Relaxed structures: Ti4CuAl3

In Ti4CuAl3, one Al atom in 12 (next to 9 Al and 3 Cu) was replaced by Ga or In. All runs used one cell of 32 atoms, in which the atoms and the lattice relaxed.

Ti4CuAl3 (P3m1), relaxed in PBEsol (GPAW):
{"group": "P3m1", "cell": {"a": 2.855, "c": 17.886}, "sites": [["Al", "1a", 0, 0, 0.9275], ["Al", "1c", "2/3", "1/3", 0.0561], ["Al", "1c", "2/3", "1/3", 0.3102], ["Cu", "1c", "2/3", "1/3", 0.8175], ["Ti", "1a", 0, 0, 0.1824], ["Ti", "1a", 0, 0, 0.4399], ["Ti", "1a", 0, 0, 0.6968], ["Ti", "1c", "2/3", "1/3", 0.5696]]}

Ti4CuAl3 (P3m1), relaxed in GAM (VASP):
{"group": "P3m1", "cell": {"a": 2.86, "c": 18.115}, "sites": [["Al", "1a", 0, 0, 0.9343], ["Al", "1c", "2/3", "1/3", 0.0577], ["Al", "1c", "2/3", "1/3", 0.3082], ["Cu", "1c", "2/3", "1/3", 0.8204], ["Ti", "1a", 0, 0, 0.1821], ["Ti", "1a", 0, 0, 0.4358], ["Ti", "1a", 0, 0, 0.6947], ["Ti", "1c", "2/3", "1/3", 0.5667]]}

Ga substituting for Al (next to 9 Al and 3 Cu) in Ti4CuAl3 (P3m1), 1 in 12, relaxed in r2SCAN (VASP):
{"group": "P3m1", "cell": {"a": 5.754, "c": 17.94}, "sites": [["Al", "1b", "1/3", "2/3", 0.0552], ["Al", "1b", "1/3", "2/3", 0.3093], ["Al", "3d", 0.3333, 0.1666, 0.3093], ["Al", "3d", 0.3338, 0.1669, 0.0553], ["Al", "3d", 0.5005, 0.001, 0.928], ["Cu", "1b", "1/3", "2/3", 0.82], ["Cu", "3d", 0.3322, 0.1661, 0.8184], ["Ga", "1a", 0, 0, 0.93], ["Ti", "1a", 0, 0, 0.1813], ["Ti", "1a", 0, 0, 0.4389], ["Ti", "1a", 0, 0, 0.6972], ["Ti", "1b", "1/3", "2/3", 0.5701], ["Ti", "3d", 0.0002, 0.5001, 0.698], ["Ti", "3d", 0.0002, 0.5001, 0.439], ["Ti", "3d", 0.3335, 0.1667, 0.5699], ["Ti", "3d", 0.5002, 0.0004, 0.1815]]}

Ga substituting for Al (next to 9 Al and 3 Cu) in Ti4CuAl3 (P3m1), 1 in 12, relaxed in PBEsol (GPAW):
{"group": "P3m1", "cell": {"a": 5.712, "c": 17.887}, "sites": [["Al", "1b", "1/3", "2/3", 0.0562], ["Al", "1b", "1/3", "2/3", 0.3102], ["Al", "3d", 0.3334, 0.1667, 0.3103], ["Al", "3d", 0.3338, 0.1669, 0.0565], ["Al", "3d", 0.5005, 0.0011, 0.9274], ["Cu", "1b", "1/3", "2/3", 0.8184], ["Cu", "3d", 0.334, 0.167, 0.8166], ["Ga", "1a", 0, 0, 0.9285], ["Ti", "1a", 0, 0, 0.1823], ["Ti", "1a", 0, 0, 0.4399], ["Ti", "1a", 0, 0, 0.6963], ["Ti", "1b", "1/3", "2/3", 0.5696], ["Ti", "3d", 0.0001, 0.5001, 0.4399], ["Ti", "3d", 0.0005, 0.5002, 0.6967], ["Ti", "3d", 0.3335, 0.1667, 0.5695], ["Ti", "3d", 0.5002, 0.0005, 0.1827]]}

Ga substituting for Al (next to 9 Al and 3 Cu) in Ti4CuAl3 (P3m1), 1 in 12, relaxed in GAM (VASP):
{"group": "P3m1", "cell": {"a": 5.723, "c": 18.132}, "sites": [["Al", "1b", "1/3", "2/3", 0.0578], ["Al", "1b", "1/3", "2/3", 0.3084], ["Al", "3d", 0.3333, 0.1667, 0.3083], ["Al", "3d", 0.3336, 0.1668, 0.0583], ["Al", "3d", 0.5003, 0.0006, 0.9345], ["Cu", "1b", "1/3", "2/3", 0.8208], ["Cu", "3d", 0.3356, 0.1678, 0.8196], ["Ga", "1a", 0, 0, 0.9343], ["Ti", "1a", 0, 0, 0.1823], ["Ti", "1a", 0, 0, 0.4359], ["Ti", "1a", 0, 0, 0.6944], ["Ti", "1b", "1/3", "2/3", 0.5666], ["Ti", "3d", 0, 0.5, 0.4358], ["Ti", "3d", 0.0003, 0.5001, 0.6944], ["Ti", "3d", 0.0005, 0.5003, 0.1824], ["Ti", "3d", 0.3333, 0.1666, 0.5666]]}

In substituting for Al (next to 9 Al and 3 Cu) in Ti4CuAl3 (P3m1), 1 in 12, relaxed in r2SCAN (VASP):
{"group": "P3m1", "cell": {"a": 5.795, "c": 17.988}, "sites": [["Al", "1b", "1/3", "2/3", 0.0571], ["Al", "1b", "1/3", "2/3", 0.3106], ["Al", "3d", 0.3331, 0.1665, 0.3102], ["Al", "3d", 0.3383, 0.1692, 0.0587], ["Al", "3d", 0.5001, 0.0003, 0.9289], ["Cu", "1b", "1/3", "2/3", 0.8185], ["Cu", "3d", 0.3638, 0.1819, 0.8148], ["In", "1a", 0, 0, 0.9253], ["Ti", "1a", 0, 0, 0.1824], ["Ti", "1a", 0, 0, 0.4396], ["Ti", "1a", 0, 0, 0.6989], ["Ti", "1b", "1/3", "2/3", 0.5679], ["Ti", "3d", 0.0017, 0.5009, 0.1835], ["Ti", "3d", 0.0024, 0.5012, 0.6951], ["Ti", "3d", 0.3317, 0.1658, 0.5694], ["Ti", "3d", 0.5006, 0.0013, 0.4393]]}

In substituting for Al (next to 9 Al and 3 Cu) in Ti4CuAl3 (P3m1), 1 in 12, relaxed in PBEsol (GPAW):
{"group": "P3m1", "cell": {"a": 5.746, "c": 17.939}, "sites": [["Al", "1b", "1/3", "2/3", 0.0579], ["Al", "1b", "1/3", "2/3", 0.3116], ["Al", "3d", 0.3331, 0.1666, 0.3111], ["Al", "3d", 0.3382, 0.1691, 0.0598], ["Al", "3d", 0.5, 0, 0.9277], ["Cu", "1b", "1/3", "2/3", 0.8166], ["Cu", "3d", 0.3575, 0.1787, 0.8133], ["In", "1a", 0, 0, 0.9261], ["Ti", "1a", 0, 0, 0.1837], ["Ti", "1a", 0, 0, 0.4404], ["Ti", "1a", 0, 0, 0.697], ["Ti", "1b", "1/3", "2/3", 0.5676], ["Ti", "3d", 0.0024, 0.5012, 0.1845], ["Ti", "3d", 0.0024, 0.5012, 0.6942], ["Ti", "3d", 0.3321, 0.166, 0.569], ["Ti", "3d", 0.5006, 0.0012, 0.4402]]}

In substituting for Al (next to 9 Al and 3 Cu) in Ti4CuAl3 (P3m1), 1 in 12, relaxed in GAM (VASP):
{"group": "P3m1", "cell": {"a": 5.759, "c": 18.193}, "sites": [["Al", "1b", "1/3", "2/3", 0.0591], ["Al", "1b", "1/3", "2/3", 0.3096], ["Al", "3d", 0.3332, 0.1666, 0.3094], ["Al", "3d", 0.3385, 0.1692, 0.0618], ["Al", "3d", 0.5011, 0.0021, 0.9349], ["Cu", "1b", "1/3", "2/3", 0.8197], ["Cu", "3d", 0.3468, 0.1734, 0.8157], ["In", "1a", 0, 0, 0.9325], ["Ti", "1a", 0, 0, 0.1838], ["Ti", "1a", 0, 0, 0.4362], ["Ti", "1a", 0, 0, 0.6933], ["Ti", "1b", "1/3", "2/3", 0.5651], ["Ti", "3d", 0.0015, 0.5007, 0.6921], ["Ti", "3d", 0.0016, 0.5008, 0.1844], ["Ti", "3d", 0.333, 0.1665, 0.5658], ["Ti", "3d", 0.5002, 0.0004, 0.4361]]}
